Relaxed structures: Co8Pd

In Co8Pd, one Co atom in 24 (next to 10 Co and 2 Pd) was replaced by Fe, Ni or Ru. All runs used one cell of 27 atoms, in which the atoms and the lattice relaxed.

Co8Pd (I4/mmm), spin-polarized, relaxed in PBEsol:
{"group": "I4/mmm", "cell": {"a": 7.476, "c": 3.525}, "sites": [["Co", "8h", 0.174, 0.174, 0.5], ["Co", "8i", 0, 0.3396, 0], ["Pd", "2a", 0, 0, 0]]}

Fe substituting for Co (next to 10 Co and 2 Pd) in Co8Pd (I4/mmm), 1 in 24, spin-polarized, relaxed in PBEsol:
{"group": "Fmm2", "cell": {"a": 10.578, "b": 10.585, "c": 10.589}, "sites": [["Co", "4a", 0, 0, 0.6742], ["Co", "8c", 0, 0.1666, 0.1735], ["Co", "8c", 0, 0.1671, 0.8256], ["Co", "8d", 0.1701, 0, 0.169], ["Co", "8d", 0.1703, 0, 0.8303], ["Co", "8d", 0.1747, 0, 0.5012], ["Co", "16e", 0.1699, 0.1668, 0.6694], ["Co", "16e", 0.1705, 0.1675, 0.3303], ["Co", "16e", 0.1739, 0.1669, 0], ["Fe", "4a", 0, 0, 0.3278], ["Pd", "4a", 0, 0, 0.9999], ["Pd", "8c", 0, 0.1669, 0.5002]]}

Ni substituting for Co (next to 10 Co and 2 Pd) in Co8Pd (I4/mmm), 1 in 24, spin-polarized, relaxed in PBEsol:
{"group": "Fmm2", "cell": {"a": 10.562, "b": 10.571, "c": 10.582}, "sites": [["Co", "4a", 0, 0, 0.6741], ["Co", "8c", 0, 0.1663, 0.8264], ["Co", "8c", 0, 0.1672, 0.173], ["Co", "8d", 0.1693, 0, 0.1693], ["Co", "8d", 0.1703, 0, 0.8302], ["Co", "8d", 0.1744, 0, 0.5006], ["Co", "16e", 0.1696, 0.1672, 0.3299], ["Co", "16e", 0.1697, 0.1665, 0.6699], ["Co", "16e", 0.174, 0.1667, 0], ["Ni", "4a", 0, 0, 0.3278], ["Pd", "4a", 0, 0, 0.9999], ["Pd", "8c", 0, 0.1667, 0.5002]]}

Ru substituting for Co (next to 10 Co and 2 Pd) in Co8Pd (I4/mmm), 1 in 24, spin-polarized, relaxed in PBEsol:
{"group": "Fmm2", "cell": {"a": 10.584, "b": 10.643, "c": 10.63}, "sites": [["Co", "4a", 0, 0, 0.3256], ["Co", "8c", 0, 0.1661, 0.1739], ["Co", "8c", 0, 0.169, 0.8274], ["Co", "8d", 0.1701, 0, 0.1695], ["Co", "8d", 0.1727, 0, 0.8324], ["Co", "8d", 0.1736, 0, 0.4993], ["Co", "16e", 0.1697, 0.1669, 0.33], ["Co", "16e", 0.1709, 0.1682, 0.6697], ["Co", "16e", 0.1746, 0.1663, 0.9999], ["Pd", "4a", 0, 0, 0.9998], ["Pd", "8c", 0, 0.1691, 0.4982], ["Ru", "4a", 0, 0, 0.6746]]}
